Relaxed structures: BaTi2HfO6

In BaTi2HfO6, one Ba atom in 4 was replaced by Rb or Y. All runs used one cell of 40 atoms, in which the atoms and the lattice relaxed.

BaTi2HfO6 (Pmn21), spin-polarized, relaxed in r2SCAN:
{"group": "Pmn2_1", "cell": {"a": 7.94, "b": 5.648, "c": 5.476}, "sites": [["Ba", "2a", 0, 0.7777, 0.494], ["Hf", "2a", 0, 0.3039, 0.9611], ["O", "2a", 0, 0.2355, 0.328], ["O", "2a", 0, 0.6694, 0.0525], ["O", "4b", 0.1796, 0.0493, 0.8388], ["O", "4b", 0.1949, 0.4852, 0.7489], ["Ti", "4b", 0.2471, 0.7492, 0.9944]]}

BaTi2HfO6 (Pmn21), spin-polarized, relaxed in PBEsol:
{"group": "Pmn2_1", "cell": {"a": 7.672, "b": 5.679, "c": 5.442}, "sites": [["Ba", "2a", 0, 0.7783, 0.5028], ["Hf", "2a", 0, 0.3095, 0.9566], ["O", "2a", 0, 0.2392, 0.3272], ["O", "2a", 0, 0.6896, 0.0541], ["O", "4b", 0.1834, 0.0565, 0.8273], ["O", "4b", 0.1989, 0.4911, 0.7532], ["Ti", "4b", 0.2499, 0.249, 0.4993]]}

Rb substituting for Ba in BaTi2HfO6 (Pmn21), 1 in 4, spin-polarized, relaxed in r2SCAN:
40
Lattice="0 5.6524 5.4764 0 -5.6327 5.4559 7.8836 0.0099 5.4661" pbc="T T T"
Ba 0.012 1.273 2.778
O 2.531 0.257 3.619
O 0.012 -1.331 3.661
O 0.009 -3.783 5.189
Ti 1.966 -4.239 5.507
Ba 3.942 -1.258 5.506
Ti 1.956 1.441 5.509
Ti 5.928 1.441 5.509
Hf 0.01 -1.703 5.678
O 1.427 -0.261 6.355
O 6.457 -0.261 6.355
O 3.942 1.328 6.415
O 1.4 5.377 6.411
O 1.556 -2.714 6.821
O 1.538 2.911 6.845
O 3.942 -1.823 7.924
O 3.942 3.838 7.915
Ti 2.047 4.236 8.212
Ti 5.837 4.236 8.212
Ti 2.01 -1.398 8.255
Ti 5.874 -1.398 8.255
Hf 3.942 -3.91 8.408
Hf 3.942 1.718 8.414
O 2.499 0.316 9.046
O 5.385 0.316 9.046
O 5.353 -5.376 9.075
O 2.361 -2.927 9.518
O 5.523 -2.927 9.518
O 2.396 2.763 9.567
O 5.487 2.763 9.567
O 7.874 1.87 10.666
Rb 3.942 -1.233 10.903
Ti 5.918 1.413 10.984
Hf 7.873 3.949 11.155
O 6.484 -0.256 11.866
O 3.942 1.396 11.878
O 6.346 -2.721 12.301
O 6.328 2.939 12.298
Ba 7.872 1.293 13.71
O 7.872 -1.311 14.593

Rb substituting for Ba in BaTi2HfO6 (Pmn21), 1 in 4, spin-polarized, relaxed in PBEsol:
40
Lattice="0 5.6512 5.4285 0 -5.6568 5.4342 7.6749 -0.0028 5.4314" pbc="T T T"
Ba 0.018 1.266 2.709
O 0.012 -1.353 3.642
O 2.44 0.302 3.664
O 0.015 -3.911 5.154
Ba 3.837 -1.274 5.431
Ti 1.915 1.416 5.447
Ti 5.76 1.416 5.447
Hf 0.004 -1.742 5.656
O 1.404 -0.308 6.361
O 6.271 -0.308 6.361
O 3.837 1.33 6.355
O 1.382 5.333 6.405
O 1.532 -2.754 6.759
O 1.522 2.863 6.775
O 3.837 -1.754 7.874
O 3.837 3.891 7.874
Ti 1.951 4.237 8.132
Ti 5.723 4.237 8.132
Ti 1.942 -1.413 8.183
Ti 5.733 -1.413 8.183
Hf 3.837 -3.908 8.396
Hf 3.837 1.738 8.37
O 2.406 0.325 9.038
O 5.269 0.325 9.038
O 5.235 -5.355 9.098
O 2.262 -2.904 9.454
O 5.413 -2.904 9.454
O 2.306 2.77 9.491
O 5.369 2.77 9.491
O 7.66 1.74 10.583
Rb 3.837 -1.263 10.836
Ti 1.938 1.381 10.873
Ti 5.737 1.381 10.873
Hf 7.671 3.909 11.084
O 6.293 -0.324 11.839
O 3.837 1.387 11.808
O 6.153 -2.793 12.209
O 6.143 2.897 12.187
Ba 7.657 1.261 13.571
O 7.663 -1.358 14.505

Y substituting for Ba in BaTi2HfO6 (Pmn21), 1 in 4, spin-polarized, relaxed in r2SCAN:
40
Lattice="0 5.6279 5.4216 0 -5.6333 5.4272 7.8772 -0.0027 5.4244" pbc="T T T"
O 0.015 -1.342 3.645
O 2.507 0.375 3.574
O 0.008 -3.786 5.13
Ti 1.983 -4.227 5.443
Ba 3.939 -1.214 5.438
Ti 1.973 1.431 5.478
Ti 5.904 1.431 5.478
Hf 0.016 3.888 5.64
O 1.545 5.277 6.218
O 1.385 -0.318 6.324
O 6.492 -0.318 6.324
O 3.939 1.248 6.376
O 1.578 -2.8 6.829
O 1.479 2.85 6.858
O 3.939 3.835 7.482
O 3.939 -1.874 7.808
Ti 2.014 4.243 8.092
Ti 1.977 -1.432 8.181
Ti 5.901 -1.432 8.181
Ba 0.008 1.203 8.161
Ba 7.869 1.203 8.161
Hf 3.939 1.712 8.339
Hf 3.939 -3.879 8.37
O 5.37 -5.259 9.001
O 2.609 0.223 9.133
O 5.268 0.223 9.133
O 2.476 2.75 9.447
O 5.401 2.75 9.447
O 2.536 -2.72 9.716
O 5.341 -2.72 9.716
O 7.869 1.842 10.552
Y 3.939 -1.094 10.757
Ti 5.894 1.401 10.864
Hf 7.861 -1.745 11.067
O 6.332 -0.356 11.645
O 3.939 1.161 11.754
O 6.398 -2.784 12.285
O 6.299 2.827 12.25
Ti 5.863 -1.39 13.519
O 7.862 -1.347 14.494

Y substituting for Ba in BaTi2HfO6 (Pmn21), 1 in 4, spin-polarized, relaxed in PBEsol:
40
Lattice="0 5.6532 5.3853 0 -5.6792 5.4122 7.6189 -0.013 5.3988" pbc="T T T"
O 0.01 -1.377 3.626
O 2.401 0.403 3.605
O 0.005 -3.911 5.096
Ba 3.809 -1.221 5.369
Ti 1.934 1.419 5.422
Ti 5.685 1.419 5.422
Hf 0.008 3.858 5.62
O 1.517 5.261 6.202
O 1.384 -0.37 6.331
O 6.235 -0.37 6.331
O 3.809 1.27 6.353
O 1.564 -2.861 6.789
O 1.462 2.815 6.791
O 3.809 3.916 7.486
O 3.809 -1.781 7.774
Ti 1.91 4.253 8.025
Ti 1.895 -1.439 8.123
Ti 5.724 -1.439 8.123
Ba 0.004 1.178 8.072
Ba 7.615 1.178 8.072
Hf 3.809 1.749 8.329
Hf 3.809 -3.876 8.379
O 5.218 -5.276 9.017
O 2.487 0.245 9.132
O 5.132 0.245 9.132
O 2.346 2.786 9.387
O 5.273 2.786 9.387
O 2.422 -2.722 9.654
O 5.197 -2.722 9.654
O 7.614 1.742 10.481
Y 3.809 -1.104 10.716
Ti 1.945 1.389 10.791
Ti 5.674 1.389 10.791
Hf 7.611 -1.821 11.032
O 6.102 -0.418 11.614
O 3.809 1.158 11.741
O 6.157 -2.865 12.204
O 6.055 2.792 12.175
Ti 5.709 -1.427 13.437
O 7.609 -1.403 14.423
